Relaxed structures: V3Pd

In V3Pd, every V atom was replaced by Nb or Ta. Each began in the structure of V3Pd, and the atoms and the lattice relaxed within its symmetry.

V3Pd (Pm-3n), relaxed in optPBE-vdW (VASP):
{"group": "Pm-3n", "cell": {"a": 4.817}, "sites": [["Pd", "2a", 0, 0, 0], ["V", "6c", 0, 0.5, 0.25]]}

V3Pd (Pm-3n), relaxed in LAK (VASP):
{"group": "Pm-3n", "cell": {"a": 4.849}, "sites": [["Pd", "2a", 0, 0, 0], ["V", "6c", 0, 0.5, 0.25]]}

V3Pd (Pm-3n), relaxed in vdW-DF-C09 (SIESTA):
{"group": "Pm-3n", "cell": {"a": 4.758}, "sites": [["Pd", "2a", 0, 0, 0], ["V", "6c", 0, 0.5, 0.25]]}

Nb3Pd (Pm-3n), relaxed in rev-vdW-DF2 (VASP):
{"group": "Pm-3n", "cell": {"a": 5.16}, "sites": [["Nb", "6c", 0, 0.5, 0.25], ["Pd", "2a", 0, 0, 0]]}

Nb3Pd (Pm-3n), relaxed in LAK (VASP):
{"group": "Pm-3n", "cell": {"a": 5.256}, "sites": [["Nb", "6c", 0, 0.5, 0.25], ["Pd", "2a", 0, 0, 0]]}

Ta3Pd (Pm-3n), relaxed in rev-vdW-DF2 (VASP):
{"group": "Pm-3n", "cell": {"a": 5.164}, "sites": [["Pd", "2a", 0, 0, 0], ["Ta", "6c", 0, 0.5, 0.25]]}

Ta3Pd (Pm-3n), relaxed in optPBE-vdW (VASP):
{"group": "Pm-3n", "cell": {"a": 5.204}, "sites": [["Pd", "2a", 0, 0, 0], ["Ta", "6c", 0, 0.5, 0.25]]}

Ta3Pd (Pm-3n), relaxed in LAK (VASP):
{"group": "Pm-3n", "cell": {"a": 5.242}, "sites": [["Pd", "2a", 0, 0, 0], ["Ta", "6c", 0, 0.5, 0.25]]}

Ta3Pd (Pm-3n), relaxed in vdW-DF-C09 (SIESTA):
{"group": "Pm-3n", "cell": {"a": 5.137}, "sites": [["Pd", "2a", 0, 0, 0], ["Ta", "6c", 0, 0.5, 0.25]]}

Nb3Pd (Pm-3n), held on the lattice of V3Pd, relaxed in r2SCAN (our DFT code):
{"group": "Pm-3n", "cell": {"a": 4.781}, "sites": [["Nb", "6c", 0, 0.5, 0.25], ["Pd", "2a", 0, 0, 0]]}

Nb3Pd (Pm-3n), held on the lattice of V3Pd, relaxed in PBEsol (our DFT code):
{"group": "Pm-3n", "cell": {"a": 4.75}, "sites": [["Nb", "6c", 0, 0.5, 0.25], ["Pd", "2a", 0, 0, 0]]}

Nb3Pd (Pm-3n), held on the lattice of V3Pd, relaxed in rev-vdW-DF2 (VASP):
{"group": "Pm-3n", "cell": {"a": 4.777}, "sites": [["Nb", "6c", 0, 0.5, 0.25], ["Pd", "2a", 0, 0, 0]]}

Nb3Pd (Pm-3n), held on the lattice of V3Pd, relaxed in optPBE-vdW (VASP):
{"group": "Pm-3n", "cell": {"a": 4.817}, "sites": [["Nb", "6c", 0, 0.5, 0.25], ["Pd", "2a", 0, 0, 0]]}

Nb3Pd (Pm-3n), held on the lattice of V3Pd, relaxed in LAK (VASP):
{"group": "Pm-3n", "cell": {"a": 4.849}, "sites": [["Nb", "6c", 0, 0.5, 0.25], ["Pd", "2a", 0, 0, 0]]}

Nb3Pd (Pm-3n), held on the lattice of V3Pd, relaxed in HSE06 (our DFT code):
{"group": "Pm-3n", "cell": {"a": 4.758}, "sites": [["Nb", "6c", 0, 0.5, 0.25], ["Pd", "2a", 0, 0, 0]]}
